Orthorhombic PbGeSSe from first principles

This crystal was derived from PbSnSSe (Pmm2; itself made from PbS by substitution) by replacing Sn by Ge.

PBE: plane-wave DFT (VASP), gave the structure
PET-OMat-S: machine-learned potential, relaxed for itself

Computing times, on virtual CPUs of a shared server
Method | k-points | One run
PBE (VASP) | 9×7×9 | 1.8 min on 1 CPU
PET-OMat-S | n/a | under 1 s on 1 CPU
One run is the wall time to compute the 4-atom cell from scratch, at fixed geometry with those k-points, plus any analysis of its bands, orbitals and charges, which differs between methods.

A machine-learned potential finds that this structure, once disturbed, distorts and gains at least 10 meV per atom. The formation energy's elemental references include the S8 molecule.

The crystal is orthorhombic (Pmm2). Its primitive cell in extended XYZ format, in Å:
4
Lattice="4.0554 0 0 0 5.83 0 0 0 4.5195" pbc="T T T"
S 2.028 0 3.811
Se 0 2.915 1.111
Ge 0 0 0.819
Pb 2.028 2.915 3.298

Ge has 2 S at 2.54 and 2 Se at 2.93 Å; Pb has 2 S at 2.96 and 4 Se at 2.98 to 3.09 Å.

Formation energy (eV/atom): PBE gives −0.343, PET-OMat-S gives −0.345
Volume per atom (Å³): PBE gives 26.71, PET-OMat-S gives 26.75

It has no band gap in PBE.

At 0 K, PET-OMat-S finds it unstable, with imaginary vibration at the zone centre (down to 98i cm⁻¹).